Relaxed structures: WMoTe4

In WMoTe4, every Mo atom was replaced by Ti, Zr or Re. Each began in the structure of WMoTe4, and the atoms and the lattice relaxed within its symmetry.

WZrTe4 (P-6m2), held on the lattice of WMoTe4, relaxed in rev-vdW-DF2 (VASP):
{"group": "P-6m2", "cell": {"a": 3.535, "c": 14.088}, "sites": [["Te", "2g", 0, 0, 0.371], ["Te", "2h", "1/3", "2/3", 0.1435], ["W", "1d", "1/3", "2/3", 0.5], ["Zr", "1a", 0, 0, 0]]}
